Relaxed structures: TaO2

In TaO2, every O atom was replaced by S, Se or Te. Each began in the structure of TaO2, and the atoms and the lattice relaxed within its symmetry.

TaS2 (Pa-3), unstable to distortion according to a learned potential, relaxed in LDA:
{"group": "Pa-3", "cell": {"a": 5.968}, "sites": [["S", "8c", 0.1443, 0.6443, 0.8557], ["Ta", "4a", 0, 0, 0]]}

TaSe2 (Pa-3), unstable to distortion according to a learned potential, relaxed in LDA:
{"group": "Pa-3", "cell": {"a": 6.265}, "sites": [["Se", "8c", 0.1423, 0.6423, 0.8577], ["Ta", "4a", 0, 0, 0]]}

TaTe2 (Pa-3), unstable to distortion according to a learned potential, relaxed in LDA:
{"group": "Pa-3", "cell": {"a": 6.737}, "sites": [["Ta", "4a", 0, 0, 0], ["Te", "8c", 0.14, 0.64, 0.86]]}
